Relaxed structures: In2Ga3P5

Biaxial strain was applied to In2Ga3P5 in the (0001) plane. Positive strain is tensile. Indices refer to the conventional cell of the ordered crystal (R3m). On the cubic axes of the simpler crystal in which Ga and In aren't told apart, (0001) is of the type {111}. The atoms and the rest of the lattice relaxed, so that the only stress is the imposed one.

In2Ga3P5 (R3m), relaxed in PBEsol (Quantum ESPRESSO):
{"group": "R3m", "cell": {"a": 3.969, "c": 48.826}, "sites": [["Ga", "3a", 0, 0, 0.0016], ["Ga", "3a", 0, 0, 0.2], ["Ga", "3a", 0, 0, 0.3983], ["In", "3a", 0, 0, 0.6005], ["In", "3a", 0, 0, 0.7988], ["P", "3a", 0, 0, 0.1519], ["P", "3a", 0, 0, 0.35], ["P", "3a", 0, 0, 0.5484], ["P", "3a", 0, 0, 0.7468], ["P", "3a", 0, 0, 0.9536]]}

In2Ga3P5 (R3m), -0.75% biaxial strain in the (0001) plane, relaxed in PBEsol (Quantum ESPRESSO):
{"group": "R3m", "cell": {"a": 3.939, "c": 49.019}, "sites": [["Ga", "3a", 0, 0, 0.0016], ["Ga", "3a", 0, 0, 0.1999], ["Ga", "3a", 0, 0, 0.3982], ["In", "3a", 0, 0, 0.6003], ["In", "3a", 0, 0, 0.7987], ["P", "3a", 0, 0, 0.1521], ["P", "3a", 0, 0, 0.3501], ["P", "3a", 0, 0, 0.5485], ["P", "3a", 0, 0, 0.7469], ["P", "3a", 0, 0, 0.9537]]}

In2Ga3P5 (R3m), -1.5% biaxial strain in the (0001) plane, relaxed in PBEsol (Quantum ESPRESSO):
{"group": "R3m", "cell": {"a": 3.909, "c": 49.215}, "sites": [["Ga", "3a", 0, 0, 0.6019], ["Ga", "3a", 0, 0, 0.8002], ["Ga", "3a", 0, 0, 0.9985], ["In", "3a", 0, 0, 0.2015], ["In", "3a", 0, 0, 0.3999], ["P", "3a", 0, 0, 0.0461], ["P", "3a", 0, 0, 0.2531], ["P", "3a", 0, 0, 0.4514], ["P", "3a", 0, 0, 0.6498], ["P", "3a", 0, 0, 0.8478]]}

In2Ga3P5 (R3m), -2.25% biaxial strain in the (0001) plane, relaxed in PBEsol (Quantum ESPRESSO):
{"group": "R3m", "cell": {"a": 3.879, "c": 49.416}, "sites": [["Ga", "3a", 0, 0, 0.0014], ["Ga", "3a", 0, 0, 0.1997], ["Ga", "3a", 0, 0, 0.398], ["In", "3a", 0, 0, 0.6], ["In", "3a", 0, 0, 0.7983], ["P", "3a", 0, 0, 0.1524], ["P", "3a", 0, 0, 0.3503], ["P", "3a", 0, 0, 0.5487], ["P", "3a", 0, 0, 0.747], ["P", "3a", 0, 0, 0.9541]]}

In2Ga3P5 (R3m), -2.25% biaxial strain in the (0001) plane, other dimensions held, relaxed in PBEsol (Quantum ESPRESSO):
{"group": "R3m", "cell": {"a": 3.879, "c": 48.826}, "sites": [["Ga", "3a", 0, 0, 0.0016], ["Ga", "3a", 0, 0, 0.1999], ["Ga", "3a", 0, 0, 0.3981], ["In", "3a", 0, 0, 0.6001], ["In", "3a", 0, 0, 0.7984], ["P", "3a", 0, 0, 0.1523], ["P", "3a", 0, 0, 0.3502], ["P", "3a", 0, 0, 0.5486], ["P", "3a", 0, 0, 0.7469], ["P", "3a", 0, 0, 0.954]]}
